Crystal record: Pd3Al5 (Pmmm)

Pd3Al5 was modelled from Ag3Sn5 (Pmmm; itself made from Ag3In by substitution) by replacing Sn by Al, then replacing Ag by Pd.

We optimised the atoms and lattice with plane-wave r2SCAN in our DFT code, keeping the symmetry. For comparison we relaxed it with PBEsol (our DFT code), the machine-learned potential MACE-MPA-0 and MS-PBEl (VASP).

Computing times, on virtual CPUs of a shared AMD EPYC server
Method | k-points | One run
r2SCAN (our DFT code) | 10×10×5 | 60 s on 1 CPU
r2SCAN (VASP) | 10×10×5 | not given
PBEsol (our DFT code) | 10×10×5 | 39 s on 1 CPU
MS-PBEl (VASP) | 10×10×5 | not given
HSE06 (our DFT code) | 8×8×4 | 79 s on 4 CPUs
MACE-MPA-0 | n/a | under 1 s on 1 CPU
PBEsol+DMFT (w2dynamics) | 10×10×4 | not given
One run is the wall time to compute the 8-atom cell from scratch, at fixed geometry with those k-points, plus any analysis of its bands, orbitals and charges, which differs between methods. DMFT's k-points and times are for primitive cells, which can have fewer atoms, and one run covers its bands and all the iterations of its loop.

MS-PBEl is a meta-GGA “made simple”, meant for molecules on metals. The density of states is a broadened average over interpolated bands, and can be 20% or more from the value at the Fermi level itself.

The crystal is orthorhombic (Pmmm). Its primitive cell in POSCAR format:
Pd3Al5
1.0
3.6617 0 0
0 3.9668 0
0 0 8.0288
Pd Al
3 5
Direct
0.5 0.5 0
0.5 0 0.2695
0.5 0 0.7305
0 0.5 0.2405
0 0 0
0.5 0.5 0.5
0 0.5 0.7595
0 0 0.5

Property | r2SCAN | PBEsol | MACE-MPA-0 | MS-PBEl
Formation energy (eV/atom) | −0.625 | −0.617 | −0.621 | −0.681
Volume per atom (Å³) | 14.58 | 14.49 | 14.65 | 14.69
Bulk modulus (GPa) | n/a | 145 | 132 | n/a
Density of states at E_F (states/eV per atom) | 0.24 | 0.28 | n/a | 0.27
Shear modulus (GPa) | n/a | 46 | 28 | n/a
Debye temperature from elasticity (K) | n/a | 367 | 287 | n/a
Highest phonon at Γ (cm⁻¹) | n/a | 363 | 329 | n/a

It has no band gap in r2SCAN. It has none in HSE06 either. The force field EAM disagrees on the volume per atom, giving 15.86 Å³. Dynamical mean-field theory (PBEsol+DMFT in w2dynamics; U = 5.1 eV and J = 0.7 eV on Pd d) describes the paramagnet at 600 K. Such results depend on U and J. The paramagnet is a Fermi liquid. It has a mass enhancement of 1.0 and no large unscreened d moment.

At 0 K, PBEsol finds no imaginary vibration at the zone centre, though MACE-MPA-0 finds a vibration that is very soft or unstable.